Relaxed structures: LaTiGe2

Films of LaTiGe2 with (001) faces were cut to different thicknesses. Each has the bulk's composition, and bare surfaces. Indices refer to the conventional cell of the ordered crystal (Cmcm). The in-plane lattice was held at the bulk's, and all atoms relaxed.

The (001) surface of LaTiGe2 (Cmcm), 4.1 Å film, relaxed in PBEsol:
8
Lattice="9.8797 0 0 -0.891 4.1001 0 0 0 15.074" pbc="T T F"
Ge 8.909 1.936 6.388
La 1.66 0.361 6.58
Ti 4.552 3.136 6.65
Ge 6.441 1.4 6.745
Ge 2.548 2.701 8.329
Ti 4.437 0.964 8.424
La 7.329 3.74 8.494
Ge 0.08 2.164 8.686

The (001) surface of LaTiGe2 (Cmcm), 6.2 Å film, relaxed in PBEsol:
12
Lattice="9.8797 0 0 -0.891 4.1001 0 0 0 17.148" pbc="T T F"
Ge 8.85 1.923 6.322
La 1.703 0.37 6.6
Ge 6.327 1.375 6.558
Ti 4.432 3.11 6.791
Ti 4.634 1.007 8.574
Ge 0.058 2.159 8.574
Ge 2.554 2.702 8.574
La 7.188 3.709 8.574
Ti 4.432 3.11 10.357
La 1.703 0.37 10.548
Ge 6.327 1.375 10.59
Ge 8.85 1.923 10.826

The (001) surface of LaTiGe2 (Cmcm), 8.3 Å film, relaxed in PBEsol:
16
Lattice="9.8797 0 0 -0.891 4.1001 0 0 0 19.222" pbc="T T F"
Ge 8.853 1.924 6.329
La 1.787 0.388 6.621
Ge 6.322 1.374 6.605
Ti 4.449 3.114 6.757
Ge 0.138 2.177 8.517
Ge 2.643 2.721 8.549
La 7.205 3.713 8.528
Ti 4.679 1.017 8.669
Ti 4.31 3.083 10.553
La 1.783 0.388 10.694
Ge 6.345 1.379 10.673
Ge 8.85 1.923 10.705
Ti 4.54 0.987 12.465
Ge 2.666 2.726 12.617
La 7.202 3.712 12.601
Ge 0.136 2.176 12.893
